Relaxed structures: Rh5Sn

Films of Rh5Sn with (010) faces were cut to different thicknesses. Each has the bulk's composition, and bare surfaces. The in-plane lattice was held at the bulk's, and all atoms relaxed.

Rh5Sn (C2/m), relaxed in PBEsol (GPAW):
{"group": "C2/m", "cell": {"a": 8.631, "b": 3.893, "c": 5.469, "beta": 108.2}, "sites": [["Rh", "2a", 0, 0, 0], ["Rh", "4i", 0.1684, 0.5, 0.3259], ["Rh", "4i", 0.1709, 0.5, 0.8427], ["Sn", "2c", 0, 0, 0.5]]}

The (010) surface of Rh5Sn (C2/m), 3.9 Å film, relaxed in r2SCAN (VASP):
12
Lattice="5.4886 -0.0036 0 -2.7082 8.2333 0 0 0 14.9406" pbc="T T F"
Sn 1.39 4.115 6.166
Rh 1.434 1.267 6.645
Rh -1.354 4.117 6.552
Rh 1.346 6.963 6.645
Rh 4.075 1.336 6.706
Rh -1.294 6.893 6.706
Rh 0.06 2.777 8.235
Rh 2.721 5.453 8.235
Rh 2.7 2.847 8.296
Rh 0.08 5.383 8.296
Rh 0 0 8.389
Sn 2.744 -0.002 8.775

The (010) surface of Rh5Sn (C2/m), 3.9 Å film, relaxed in PBEsol (GPAW):
12
Lattice="5.469 -0.0009 0 -2.6946 8.1995 0 0 0 14.9406" pbc="T T F"
Sn 1.387 4.099 6.174
Rh 1.429 1.264 6.645
Rh -1.347 4.1 6.552
Rh 1.346 6.935 6.645
Rh 4.067 1.338 6.694
Rh -1.293 6.86 6.694
Rh 0.055 2.76 8.247
Rh 2.72 5.438 8.247
Rh 2.693 2.835 8.295
Rh 0.081 5.363 8.295
Rh 0 0 8.389
Sn 2.734 0 8.767

The (010) surface of Rh5Sn (C2/m), 5.8 Å film, relaxed in r2SCAN (VASP):
18
Lattice="5.4886 -0.0036 0 -2.7082 8.2333 0 0 0 16.8812" pbc="T T F"
Sn 1.39 4.115 6.289
Rh 1.366 1.334 6.598
Rh 4.14 1.383 6.625
Rh -1.354 4.117 6.596
Rh -1.36 6.847 6.625
Rh 1.414 6.895 6.598
Rh 0 0 8.441
Sn 2.744 -0.002 8.441
Rh 0.058 2.765 8.441
Rh 2.785 2.792 8.441
Rh -0.005 5.438 8.441
Rh 2.722 5.464 8.441
Rh 1.366 1.334 10.283
Rh 4.14 1.383 10.256
Rh -1.354 4.117 10.285
Rh -1.36 6.847 10.256
Rh 1.414 6.895 10.283
Sn 1.39 4.115 10.592

The (010) surface of Rh5Sn (C2/m), 5.8 Å film, relaxed in PBEsol (GPAW):
18
Lattice="5.469 -0.0009 0 -2.6946 8.1995 0 0 0 16.8812" pbc="T T F"
Sn 1.387 4.099 6.294
Rh 1.361 1.33 6.598
Rh 4.12 1.385 6.625
Rh -1.347 4.1 6.603
Rh -1.346 6.813 6.625
Rh 1.413 6.869 6.598
Rh 0 0 8.441
Sn 2.734 0 8.441
Rh 0.041 2.737 8.441
Rh 2.762 2.782 8.441
Rh 0.012 5.416 8.441
Rh 2.733 5.461 8.441
Rh 1.361 1.33 10.283
Rh 4.12 1.385 10.256
Rh -1.347 4.1 10.278
Rh -1.346 6.813 10.256
Rh 1.413 6.869 10.283
Sn 1.387 4.099 10.587

The (010) surface of Rh5Sn (C2/m), 7.8 Å film, relaxed in r2SCAN (VASP):
24
Lattice="5.4886 -0.0036 0 -2.7082 8.2333 0 0 0 18.8219" pbc="T T F"
Sn 1.39 4.115 6.308
Rh 1.38 1.321 6.581
Rh 4.137 1.343 6.605
Rh -1.354 4.117 6.581
Rh -1.357 6.886 6.605
Rh 1.401 6.909 6.581
Rh 0.01 2.729 8.383
Rh 2.801 2.758 8.401
Rh -0.021 5.472 8.401
Rh 2.77 5.501 8.383
Rh 0 0 8.462
Sn 2.744 -0.002 8.482
Sn 1.39 4.115 10.34
Rh 1.333 1.355 10.421
Rh 4.124 1.384 10.438
Rh -1.354 4.117 10.36
Rh -1.344 6.846 10.438
Rh 1.447 6.874 10.421
Rh 0 0 12.241
Rh -0.002 2.77 12.216
Rh 2.755 2.792 12.241
Rh 0.025 5.438 12.241
Rh 2.783 5.46 12.216
Sn 2.744 -0.002 12.514

The (010) surface of Rh5Sn (C2/m), 7.8 Å film, relaxed in PBEsol (GPAW):
24
Lattice="5.469 -0.0009 0 -2.6946 8.1995 0 0 0 18.8219" pbc="T T F"
Sn 1.387 4.099 6.314
Rh 1.373 1.318 6.589
Rh 4.125 1.348 6.608
Rh -1.347 4.1 6.591
Rh -1.351 6.85 6.608
Rh 1.401 6.881 6.589
Rh 0.005 2.711 8.396
Rh 2.789 2.747 8.407
Rh -0.015 5.452 8.407
Rh 2.769 5.487 8.396
Rh 0 0 8.462
Sn 2.734 0 8.482
Sn 1.387 4.099 10.34
Rh 1.332 1.352 10.415
Rh 4.116 1.387 10.426
Rh -1.347 4.1 10.36
Rh -1.342 6.811 10.426
Rh 1.442 6.846 10.415
Rh 0 0 12.231
Rh -0.003 2.75 12.214
Rh 2.748 2.781 12.233
Rh 0.026 5.418 12.233
Rh 2.778 5.448 12.214
Sn 2.734 0 12.508
